Crystal record: Ca2Ni4AlGa3 (C222)

This crystal was modelled from CaNi2Ga2 (I4/mmm) by replacing 25% of the Ga by Al in an ordered pattern.

The geometry is from PBEsol (VASP, 450 eV cutoff) under symmetry constraints. Single-point runs followed with the hybrid HSE06 (VASP). Values from the machine-learned potential MACE-MPA-0 follow a separate relaxation.

Computing times, on virtual CPUs of a shared Intel Xeon server
Method | k-points | One run
PBEsol (VASP) | 7×7×6 | not given
r2SCAN (GPAW) | 7×7×6 | 38 min on 8 CPUs
r2SCAN-L (VASP) | 7×7×6 | not given
HSE06 (VASP) | 6×6×6 | not given
MACE-MPA-0 | n/a | under 1 s on 1 CPU
One run is the wall time to compute the 10-atom cell from scratch, at fixed geometry with those k-points, plus any analysis of its bands, orbitals and charges, which differs between methods. HSE06 (VASP) takes its exact exchange from every second k-point along each axis.

The properties listed below are for a state with no moment on Ni. HSE06 tends to make a metal's bands too wide and its moments too large, so a GGA is often nearer to measurement. The density of states is a broadened average over interpolated bands, and can be 20% or more from the value at the Fermi level itself. The k-mesh alone can make changes of about 3% in the density of states, so its trend here is hardly resolved.

{"space_group": "C222 (No. 21)", "abc_angstrom": [5.697, 9.981, 5.693], "angles": [90, 90, 90], "sites": [["Ca", "4k", 0.25, 0.75, 0.2489], ["Ni", "8l", 0.2499, 0.1337, 0.2506], ["Al", "2d", 0, 0, 0.5], ["Ga", "2b", 0, 0.5, 0], ["Ga", "2c", 0, 0.5, 0.5], ["Ga", "2a", 0, 0, 0]]}

Method | Formation energy (eV/atom) | Volume per atom (Å³) | Bulk modulus (GPa) | Density of states within 0.4 eV of E_F (states/eV per atom)
PBEsol | −0.405 | 16.19 | n/a | 0.58
HSE06 | n/a | n/a | n/a | 0.39
MACE-MPA-0 | −0.400 | 17.00 | 75 | n/a

It has no band gap in PBEsol. It has none in HSE06 either.

At 0 K, MACE-MPA-0 finds no imaginary vibration in a supercell of 80 atoms.